Relaxed structures: CaCo4As2

Films of CaCo4As2 were cut with (001) or (100) faces. Each has the bulk's composition, and bare surfaces. Indices refer to the conventional cell of the ordered crystal (P42/mnm). The in-plane lattice was held at the bulk's, and all atoms relaxed.

CaCo4As2 (P42/mnm), spin-polarized, relaxed in PBEsol:
{"group": "P4_2/mnm", "cell": {"a": 7.179, "c": 3.606}, "sites": [["As", "4f", 0.2245, 0.7755, 0.5], ["Ca", "2a", 0, 0, 0], ["Co", "8i", 0.0789, 0.3497, 0.5]]}

The (001) surface of CaCo4As2 (P42/mnm), 9.0 Å film, spin-polarized, relaxed in r2SCAN:
35
Lattice="7.2444 0 0 0 7.2444 0 0 0 20.215" pbc="T T F"
Ca 0 0 6.195
As 2.022 2.022 6.151
As 5.222 5.222 6.151
Co 4.142 1.1 6.492
Co 6.144 3.102 6.492
Co 1.1 4.142 6.492
Co 3.102 6.144 6.492
Ca 3.622 3.622 8.129
Co 2.544 0.654 8.23
As 5.723 1.522 8.202
Co 0.654 2.544 8.23
Co 6.59 4.7 8.23
As 1.522 5.723 8.202
Co 4.7 6.59 8.23
Ca 0 0 10.107
Co 4.245 1.058 10.107
As 2.069 2.069 10.107
Co 6.187 2.999 10.107
Co 1.058 4.245 10.107
As 5.175 5.175 10.107
Co 2.999 6.187 10.107
Co 2.544 0.654 11.985
As 5.723 1.522 12.013
Co 0.654 2.544 11.985
Co 6.59 4.7 11.985
As 1.522 5.723 12.013
Co 4.7 6.59 11.985
Ca 3.622 3.622 12.086
Co 4.142 1.1 13.723
Co 6.144 3.102 13.723
Co 1.1 4.142 13.723
Co 3.102 6.144 13.723
Ca 0 0 14.02
As 2.022 2.022 14.064
As 5.222 5.222 14.064

The (001) surface of CaCo4As2 (P42/mnm), 9.0 Å film, spin-polarized, relaxed in PBEsol:
35
Lattice="7.1791 0 0 0 7.1791 0 0 0 20.215" pbc="T T F"
Ca 0 0 6.257
As 2.011 2.011 6.341
As 5.168 5.168 6.341
Co 4.119 1.097 6.641
Co 6.082 3.06 6.641
Co 1.097 4.119 6.641
Co 3.06 6.082 6.641
Ca 3.59 3.59 8.233
Co 2.479 0.597 8.287
As 5.626 1.553 8.312
Co 0.597 2.479 8.287
Co 6.582 4.701 8.287
As 1.553 5.626 8.312
Co 4.701 6.582 8.287
Ca 0 0 10.107
Co 4.166 1.059 10.107
As 2.015 2.015 10.107
Co 6.12 3.013 10.107
Co 1.059 4.166 10.107
As 5.164 5.164 10.107
Co 3.013 6.12 10.107
Co 2.479 0.597 11.928
As 5.626 1.553 11.903
Co 0.597 2.479 11.928
Co 6.582 4.701 11.928
As 1.553 5.626 11.903
Co 4.701 6.582 11.928
Ca 3.59 3.59 11.982
Co 4.119 1.097 13.574
Co 6.082 3.06 13.574
Co 1.097 4.119 13.574
Co 3.06 6.082 13.574
As 2.011 2.011 13.874
As 5.168 5.168 13.874
Ca 0 0 13.958

The (100) surface of CaCo4As2 (P42/mnm), 14.4 Å film, spin-polarized, relaxed in r2SCAN:
28
Lattice="7.2444 0 0 0 3.8219 0 0 0 26.9885" pbc="T T F"
As 5.166 1.911 6.284
Co 4.262 0 7.284
Co 2.942 1.911 7.492
Ca 7.234 0 7.774
Co 4.89 1.911 8.798
Co 3.046 0 9.21
As 1.581 1.911 9.435
As 5.26 0 10.179
Co 6.696 1.911 10.501
Co 0.997 0 10.972
Ca 3.575 1.911 11.665
Co 6.232 0 12.341
Co 0.507 1.911 12.736
As 1.946 0 13.19
As 5.568 1.911 13.799
Co 4.129 0 14.253
Co 2.61 1.911 14.648
Ca 7.197 0 15.323
Co 4.619 1.911 16.017
Co 3.074 0 16.487
As 1.638 1.911 16.81
As 5.203 0 17.553
Co 6.668 1.911 17.779
Co 1.268 0 18.191
Ca 3.611 1.911 19.214
Co 6.564 0 19.497
Co 0.64 1.911 19.704
As 1.544 0 20.704

The (100) surface of CaCo4As2 (P42/mnm), 14.4 Å film, spin-polarized, relaxed in PBEsol:
28
Lattice="7.1791 0 0 0 3.6059 0 0 0 26.9885" pbc="T T F"
As 5.058 1.803 6.387
Co 4.032 0 7.243
Co 2.677 1.803 7.599
Ca 0.005 0 7.775
Co 4.754 1.803 8.747
Co 3.064 0 9.322
As 1.582 1.803 9.649
As 5.312 0 10.095
Co 6.667 1.803 10.64
Co 1.117 0 11.132
Ca 3.613 1.803 11.68
Co 6.16 0 12.286
Co 0.612 1.803 12.781
As 2.011 0 13.312
As 5.601 1.803 13.677
Co 4.201 0 14.207
Co 2.571 1.803 14.702
Ca 0.024 0 15.308
Co 4.707 1.803 15.856
Co 3.077 0 16.349
As 1.723 1.803 16.893
As 5.171 0 17.339
Co 6.653 1.803 17.666
Co 1.164 0 18.241
Ca 3.594 1.803 19.213
Co 6.267 0 19.389
Co 0.443 1.803 19.745
As 1.469 0 20.601
